Relaxed structures: LuTaO4

Films of LuTaO4 with (001) faces were cut to different thicknesses. Each has the bulk's composition, and bare surfaces. The in-plane lattice was held at the bulk's, and all atoms relaxed.

LuTaO4 (P2/c), relaxed in PBE (Quantum ESPRESSO):
{"group": "P2/c", "cell": {"a": 4.982, "b": 5.736, "c": 5.222, "beta": 93.19}, "sites": [["Lu", "2e", 0, 0.1956, 0.75], ["O", "4g", 0.2405, 0.1122, 0.1018], ["O", "4g", 0.2841, 0.4033, 0.547], ["Ta", "2f", 0.5, 0.3199, 0.25]]}

The (001) surface of LuTaO4 (P2/c), 5.2 Å film, relaxed in PBE (Quantum ESPRESSO):
12
Lattice="4.982 0 0 0 5.7359 0 0 0 17.7494" pbc="T T F"
O 1.316 2.451 6.664
O 1.09 5.245 6.776
Lu 0.037 1.079 7.633
Ta 1.965 3.905 7.642
O 3.592 4.924 8.171
O 3.312 2.166 8.491
O 1.07 3.57 9.258
O 0.79 0.812 9.579
Ta 2.417 1.831 10.108
Lu 4.345 4.657 10.116
O 3.292 0.491 10.973
O 3.066 3.285 11.085

The (001) surface of LuTaO4 (P2/c), 7.9 Å film, relaxed in PBE (Quantum ESPRESSO):
18
Lattice="4.982 0 0 0 5.7359 0 0 0 20.3693" pbc="T T F"
O 1.319 2.406 6.681
O 1.137 5.198 6.79
Lu 4.893 1.006 7.523
Ta 2.046 3.85 7.639
O 3.643 4.93 8.15
O 3.267 2.213 8.613
O 1.117 3.535 9.265
O 0.851 0.689 9.38
Ta 2.116 1.862 10.185
Lu 4.607 4.731 10.185
O 3.381 0.689 10.99
O 3.115 3.535 11.104
O 0.965 2.213 11.756
O 0.589 4.93 12.219
Ta 2.186 3.85 12.73
Lu 4.321 1.006 12.846
O 3.095 5.198 13.58
O 2.913 2.406 13.688

The (001) surface of LuTaO4 (P2/c), 10.5 Å film, relaxed in PBE (Quantum ESPRESSO):
24
Lattice="4.982 0 0 0 5.7359 0 0 0 22.9892" pbc="T T F"
O 1.413 2.466 6.698
O 1.089 5.262 6.766
Lu 4.957 1.113 7.565
Ta 2.029 3.962 7.642
O 3.618 5.058 8.128
O 3.361 2.36 8.67
O 1.13 3.615 9.265
O 0.899 0.765 9.393
Lu 4.467 4.686 10.121
Ta 2.241 1.895 10.188
O 3.393 0.66 11
O 3.108 3.455 11.24
O 0.974 2.281 11.749
O 0.689 5.076 11.99
Ta 1.841 3.841 12.801
Lu 4.597 1.05 12.868
O 3.183 4.971 13.596
O 2.952 2.121 13.724
O 0.721 3.376 14.319
O 0.464 0.678 14.861
Ta 2.053 1.774 15.347
Lu 4.107 4.623 15.425
O 2.993 0.474 16.224
O 2.669 3.27 16.291
